Relaxed structures: UIr3B2

A uniaxial stress strained UIr3B2 along [0001]. Positive strain is tensile. The atoms and the rest of the lattice relaxed, so that the only stress is the imposed one.

UIr3B2 (P6/mmm), spin-polarized, relaxed in PBEsol (our DFT code):
{"group": "P6/mmm", "cell": {"a": 5.39, "c": 3.143}, "sites": [["B", "2c", "1/3", "2/3", 0], ["Ir", "3g", 0, 0.5, 0.5], ["U", "1a", 0, 0, 0]]}

UIr3B2 (P6/mmm), spin-polarized, relaxed in LDA (our DFT code):
{"group": "P6/mmm", "cell": {"a": 5.357, "c": 3.127}, "sites": [["B", "2c", "1/3", "2/3", 0], ["Ir", "3g", 0, 0.5, 0.5], ["U", "1a", 0, 0, 0]]}

UIr3B2 (P6/mmm), spin-polarized, relaxed in r2SCAN (our DFT code):
{"group": "P6/mmm", "cell": {"a": 5.412, "c": 3.201}, "sites": [["B", "2c", "1/3", "2/3", 0], ["Ir", "3g", 0, 0.5, 0.5], ["U", "1a", 0, 0, 0]]}

UIr3B2 (P6/mmm), spin-polarized, relaxed in OFR2 (VASP):
{"group": "P6/mmm", "cell": {"a": 5.394, "c": 3.192}, "sites": [["B", "2c", "1/3", "2/3", 0], ["Ir", "3g", 0, 0.5, 0.5], ["U", "1a", 0, 0, 0]]}

UIr3B2 (P6/mmm), spin-polarized, relaxed in HSE06 (our DFT code):
{"group": "P6/mmm", "cell": {"a": 5.391, "c": 3.198}, "sites": [["B", "2c", "1/3", "2/3", 0], ["Ir", "3g", 0, 0.5, 0.5], ["U", "1a", 0, 0, 0]]}

UIr3B2 (P6/mmm), +0.5% uniaxial strain along [0001], spin-polarized, relaxed in PBEsol (our DFT code):
{"group": "P6/mmm", "cell": {"a": 5.38, "c": 3.158}, "sites": [["B", "2c", "1/3", "2/3", 0], ["Ir", "3g", 0, 0.5, 0.5], ["U", "1a", 0, 0, 0]]}

UIr3B2 (P6/mmm), +0.5% uniaxial strain along [0001], spin-polarized, relaxed in r2SCAN (our DFT code):
{"group": "P6/mmm", "cell": {"a": 5.404, "c": 3.217}, "sites": [["B", "2c", "1/3", "2/3", 0], ["Ir", "3g", 0, 0.5, 0.5], ["U", "1a", 0, 0, 0]]}

UIr3B2 (P6/mmm), +0.5% uniaxial strain along [0001], spin-polarized, relaxed in OFR2 (VASP):
{"group": "P6/mmm", "cell": {"a": 5.387, "c": 3.205}, "sites": [["B", "2c", "1/3", "2/3", 0], ["Ir", "3g", 0, 0.5, 0.5], ["U", "1a", 0, 0, 0]]}

UIr3B2 (P6/mmm), +1% uniaxial strain along [0001], spin-polarized, relaxed in PBEsol (our DFT code):
{"group": "P6/mmm", "cell": {"a": 5.371, "c": 3.174}, "sites": [["B", "2c", "1/3", "2/3", 0], ["Ir", "3g", 0, 0.5, 0.5], ["U", "1a", 0, 0, 0]]}

UIr3B2 (P6/mmm), +1% uniaxial strain along [0001], spin-polarized, relaxed in r2SCAN (our DFT code):
{"group": "P6/mmm", "cell": {"a": 5.397, "c": 3.233}, "sites": [["B", "2c", "1/3", "2/3", 0], ["Ir", "3g", 0, 0.5, 0.5], ["U", "1a", 0, 0, 0]]}

UIr3B2 (P6/mmm), +1% uniaxial strain along [0001], spin-polarized, relaxed in OFR2 (VASP):
{"group": "P6/mmm", "cell": {"a": 5.379, "c": 3.221}, "sites": [["B", "2c", "1/3", "2/3", 0], ["Ir", "3g", 0, 0.5, 0.5], ["U", "1a", 0, 0, 0]]}

UIr3B2 (P6/mmm), +1.5% uniaxial strain along [0001], spin-polarized, relaxed in PBEsol (our DFT code):
{"group": "P6/mmm", "cell": {"a": 5.363, "c": 3.19}, "sites": [["B", "2c", "1/3", "2/3", 0], ["Ir", "3g", 0, 0.5, 0.5], ["U", "1a", 0, 0, 0]]}

UIr3B2 (P6/mmm), +1.5% uniaxial strain along [0001], spin-polarized, relaxed in LDA (our DFT code):
{"group": "P6/mmm", "cell": {"a": 5.332, "c": 3.174}, "sites": [["B", "2c", "1/3", "2/3", 0], ["Ir", "3g", 0, 0.5, 0.5], ["U", "1a", 0, 0, 0]]}

UIr3B2 (P6/mmm), +1.5% uniaxial strain along [0001], spin-polarized, relaxed in r2SCAN (our DFT code):
{"group": "P6/mmm", "cell": {"a": 5.39, "c": 3.249}, "sites": [["B", "2c", "1/3", "2/3", 0], ["Ir", "3g", 0, 0.5, 0.5], ["U", "1a", 0, 0, 0]]}

UIr3B2 (P6/mmm), +1.5% uniaxial strain along [0001], spin-polarized, relaxed in OFR2 (VASP):
{"group": "P6/mmm", "cell": {"a": 5.371, "c": 3.237}, "sites": [["B", "2c", "1/3", "2/3", 0], ["Ir", "3g", 0, 0.5, 0.5], ["U", "1a", 0, 0, 0]]}

UIr3B2 (P6/mmm), +1.5% uniaxial strain along [0001], spin-polarized, relaxed in HSE06 (our DFT code):
{"group": "P6/mmm", "cell": {"a": 5.371, "c": 3.246}, "sites": [["B", "2c", "1/3", "2/3", 0], ["Ir", "3g", 0, 0.5, 0.5], ["U", "1a", 0, 0, 0]]}

UIr3B2 (P6/mmm), +1.5% uniaxial strain along [0001], other dimensions held, spin-polarized, relaxed in PBEsol (our DFT code):
{"group": "P6/mmm", "cell": {"a": 5.39, "c": 3.19}, "sites": [["B", "2c", "1/3", "2/3", 0], ["Ir", "3g", 0, 0.5, 0.5], ["U", "1a", 0, 0, 0]]}

UIr3B2 (P6/mmm), +1.5% uniaxial strain along [0001], other dimensions held, spin-polarized, relaxed in r2SCAN (our DFT code):
{"group": "P6/mmm", "cell": {"a": 5.412, "c": 3.249}, "sites": [["B", "2c", "1/3", "2/3", 0], ["Ir", "3g", 0, 0.5, 0.5], ["U", "1a", 0, 0, 0]]}

UIr3B2 (P6/mmm), +1.5% uniaxial strain along [0001], other dimensions held, spin-polarized, relaxed in OFR2 (VASP):
{"group": "P6/mmm", "cell": {"a": 5.396, "c": 3.237}, "sites": [["B", "2c", "1/3", "2/3", 0], ["Ir", "3g", 0, 0.5, 0.5], ["U", "1a", 0, 0, 0]]}
